Computed properties of Ag8Cu (C2/m)

The starting structure is a calculated one from the Open Quantum Materials Database.

Method
r2SCAN: meta-GGA DFT (VASP), gave the structure
PBEsol: plane-wave DFT (VASP), relaxed for itself
PET-OMat-S: machine-learned potential, relaxed for itself

Computing times, on virtual CPUs of a shared AMD EPYC server
Method | k-points | One run
r2SCAN (VASP) | 11×11×3 | 6 min on 16 CPUs
PBEsol (VASP) | 11×11×3 | 2.4 min on 6 CPUs
PET-OMat-S | n/a | under 1 s on 1 CPU
One run is the wall time to compute the 9-atom cell from scratch, at fixed geometry with those k-points, plus any analysis of its bands, orbitals and charges, which differs between methods.

The density of states is a broadened average over interpolated bands, and can be 20% or more from the value at the Fermi level itself.

Properties
Property | Method and value
Formation energy (eV/atom) | r2SCAN gives 0.035, PBEsol gives 0.030, PET-OMat-S gives 0.031
Volume per atom (Å³) | r2SCAN gives 16.70, PBEsol gives 16.08, PET-OMat-S gives 17.19
Bulk modulus (GPa) | PET-OMat-S gives 89
Density of states at E_F (states/eV per atom) | r2SCAN gives 0.24, PBEsol gives 0.25

It has no band gap in r2SCAN, and the states at the Fermi level are mainly Ag p and Ag d.

Stability
At 0 K, PET-OMat-S finds no imaginary vibration in a supercell of 36 atoms. In r2SCAN it is unstable against its elements.

Structure
The crystal is monoclinic (C2/m). Its primitive cell in fractional coordinates:
a, b, c = 5.045, 5.045, 11.854 Å; α, β, γ = 112.74°, 112.74°, 32.97°
Cu 0 0 0
Ag 0.1073 0.1073 0.44
Ag 0.8927 0.8927 0.56
Ag 0.2417 0.2417 0.8956
Ag 0.7583 0.7583 0.1044
Ag 0.325 0.325 0.331
Ag 0.675 0.675 0.669
Ag 0.4613 0.4613 0.792
Ag 0.5387 0.5387 0.208